Relaxed structures: Co4PdPt3

In Co4PdPt3, every Co atom was replaced by Fe, Ni or Ir. Each began in the structure of Co4PdPt3, and the atoms and the lattice relaxed within its symmetry.

Fe4PdPt3 (I4/mmm), spin-polarized, relaxed in PBEsol:
{"group": "I4/mmm", "cell": {"a": 5.369, "c": 7.415}, "sites": [["Fe", "8f", 0.25, 0.25, 0.25], ["Pd", "2a", 0, 0, 0], ["Pt", "2b", 0, 0, 0.5], ["Pt", "4c", 0, 0.5, 0]]}

Fe4PdPt3 (I4/mmm), spin-polarized, relaxed in r2SCAN+rVV10:
{"group": "I4/mmm", "cell": {"a": 5.444, "c": 7.397}, "sites": [["Fe", "8f", 0.25, 0.25, 0.25], ["Pd", "2a", 0, 0, 0], ["Pt", "2b", 0, 0, 0.5], ["Pt", "4c", 0, 0.5, 0]]}

Fe4PdPt3 (I4/mmm), spin-polarized, relaxed in HSEsol:
{"group": "I4/mmm", "cell": {"a": 5.446, "c": 7.392}, "sites": [["Fe", "8f", 0.25, 0.25, 0.25], ["Pd", "2a", 0, 0, 0], ["Pt", "2b", 0, 0, 0.5], ["Pt", "4c", 0, 0.5, 0]]}

Ni4PdPt3 (I4/mmm), spin-polarized, relaxed in PBEsol:
{"group": "I4/mmm", "cell": {"a": 5.353, "c": 7.136}, "sites": [["Ni", "8f", 0.25, 0.25, 0.25], ["Pd", "2a", 0, 0, 0], ["Pt", "2b", 0, 0, 0.5], ["Pt", "4c", 0, 0.5, 0]]}

Ni4PdPt3 (I4/mmm), spin-polarized, relaxed in r2SCAN+rVV10:
{"group": "I4/mmm", "cell": {"a": 5.391, "c": 7.116}, "sites": [["Ni", "8f", 0.25, 0.25, 0.25], ["Pd", "2a", 0, 0, 0], ["Pt", "2b", 0, 0, 0.5], ["Pt", "4c", 0, 0.5, 0]]}

Ni4PdPt3 (I4/mmm), spin-polarized, relaxed in HSEsol:
{"group": "I4/mmm", "cell": {"a": 5.444, "c": 7.111}, "sites": [["Ni", "8f", 0.25, 0.25, 0.25], ["Pd", "2a", 0, 0, 0], ["Pt", "2b", 0, 0, 0.5], ["Pt", "4c", 0, 0.5, 0]]}

Ir4PdPt3 (I4/mmm), relaxed in PBEsol:
{"group": "I4/mmm", "cell": {"a": 5.485, "c": 7.691}, "sites": [["Ir", "8f", 0.25, 0.25, 0.25], ["Pd", "2a", 0, 0, 0], ["Pt", "2b", 0, 0, 0.5], ["Pt", "4c", 0, 0.5, 0]]}

Ir4PdPt3 (I4/mmm), relaxed in r2SCAN+rVV10:
{"group": "I4/mmm", "cell": {"a": 5.497, "c": 7.688}, "sites": [["Ir", "8f", 0.25, 0.25, 0.25], ["Pd", "2a", 0, 0, 0], ["Pt", "2b", 0, 0, 0.5], ["Pt", "4c", 0, 0.5, 0]]}

Ir4PdPt3 (I4/mmm), relaxed in HSE06:
{"group": "I4/mmm", "cell": {"a": 5.517, "c": 7.613}, "sites": [["Ir", "8f", 0.25, 0.25, 0.25], ["Pd", "2a", 0, 0, 0], ["Pt", "2b", 0, 0, 0.5], ["Pt", "4c", 0, 0.5, 0]]}

Ir4PdPt3 (I4/mmm), relaxed in HSEsol:
{"group": "I4/mmm", "cell": {"a": 5.477, "c": 7.564}, "sites": [["Ir", "8f", 0.25, 0.25, 0.25], ["Pd", "2a", 0, 0, 0], ["Pt", "2b", 0, 0, 0.5], ["Pt", "4c", 0, 0.5, 0]]}

Ir4PdPt3 (I4/mmm), held on the lattice of Co4PdPt3, relaxed in r2SCAN:
{"group": "I4/mmm", "cell": {"a": 5.353, "c": 7.448}, "sites": [["Ir", "8f", 0.25, 0.25, 0.25], ["Pd", "2a", 0, 0, 0], ["Pt", "2b", 0, 0, 0.5], ["Pt", "4c", 0, 0.5, 0]]}

Ir4PdPt3 (I4/mmm), held on the lattice of Co4PdPt3, relaxed in PBEsol:
{"group": "I4/mmm", "cell": {"a": 5.304, "c": 7.324}, "sites": [["Ir", "8f", 0.25, 0.25, 0.25], ["Pd", "2a", 0, 0, 0], ["Pt", "2b", 0, 0, 0.5], ["Pt", "4c", 0, 0.5, 0]]}

Ir4PdPt3 (I4/mmm), held on the lattice of Co4PdPt3, relaxed in r2SCAN+rVV10:
{"group": "I4/mmm", "cell": {"a": 5.327, "c": 7.421}, "sites": [["Ir", "8f", 0.25, 0.25, 0.25], ["Pd", "2a", 0, 0, 0], ["Pt", "2b", 0, 0, 0.5], ["Pt", "4c", 0, 0.5, 0]]}

Ir4PdPt3 (I4/mmm), held on the lattice of Co4PdPt3, relaxed in HSEsol (doubtful: it relaxed to a cell whose proportions differ from the given one's by over 8%):
{"group": "I4/mmm", "cell": {"a": 5.575, "c": 7.044}, "sites": [["Ir", "8f", 0.25, 0.25, 0.25], ["Pd", "2a", 0, 0, 0], ["Pt", "2b", 0, 0, 0.5], ["Pt", "4c", 0, 0.5, 0]]}
